Relaxed structures: CsPt2Se3

Biaxial strain was applied to CsPt2Se3 in the (10-10) plane. Positive strain is tensile. Indices refer to the conventional cell of the ordered crystal (R-3m). The atoms and the rest of the lattice relaxed, so that the only stress is the imposed one.

CsPt2Se3 (R-3m), relaxed in LDA (VASP):
{"group": "R-3m", "cell": {"a": 7.396, "c": 20.486}, "sites": [["Cs", "6c", 0, 0, 0.1994], ["Pt", "3a", 0, 0, 0], ["Pt", "9e", 0, 0.5, 0], ["Se", "18h", 0.0088, 0.5044, 0.2739]]}

CsPt2Se3 (R-3m), -1% biaxial strain in the (10-10) plane, relaxed in LDA (VASP):
{"group": "C2/m", "cell": {"a": 12.893, "b": 7.322, "c": 8.025, "beta": 122.6}, "sites": [["Cs", "4i", 0.1997, 0, 0.5981], ["Pt", "2a", 0, 0, 0], ["Pt", "2b", 0, 0.5, 0], ["Pt", "4e", 0.25, 0.25, 0], ["Se", "4i", 0.2309, 0, 0.1814], ["Se", "8j", 0.0261, 0.2568, 0.8197]]}

CsPt2Se3 (R-3m), +1% biaxial strain in the (10-10) plane, relaxed in LDA (VASP):
{"group": "C2/m", "cell": {"a": 12.732, "b": 7.47, "c": 8.082, "beta": 121.42}, "sites": [["Cs", "4i", 0.1995, 0, 0.5988], ["Pt", "2a", 0, 0, 0], ["Pt", "2b", 0, 0.5, 0], ["Pt", "4e", 0.25, 0.25, 0], ["Se", "4i", 0.2301, 0, 0.1752], ["Se", "8j", 0.0261, 0.2564, 0.8235]]}

CsPt2Se3 (R-3m), +2% biaxial strain in the (10-10) plane, relaxed in LDA (VASP):
{"group": "C2/m", "cell": {"a": 12.656, "b": 7.544, "c": 8.111, "beta": 120.83}, "sites": [["Cs", "4i", 0.2, 0, 0.5994], ["Pt", "2a", 0, 0, 0], ["Pt", "2b", 0, 0.5, 0], ["Pt", "4e", 0.25, 0.25, 0], ["Se", "4i", 0.2297, 0, 0.1721], ["Se", "8j", 0.0262, 0.2562, 0.8253]]}

CsPt2Se3 (R-3m), +2% biaxial strain in the (10-10) plane, other dimensions held, relaxed in LDA (VASP):
{"group": "C2/m", "cell": {"a": 12.81, "b": 7.544, "c": 8.17, "beta": 121.51}, "sites": [["Cs", "4i", 0.2002, 0, 0.5997], ["Pt", "2a", 0, 0, 0], ["Pt", "2b", 0, 0.5, 0], ["Pt", "4e", 0.25, 0.25, 0], ["Se", "4i", 0.2293, 0, 0.1707], ["Se", "8j", 0.0271, 0.2566, 0.8278]]}
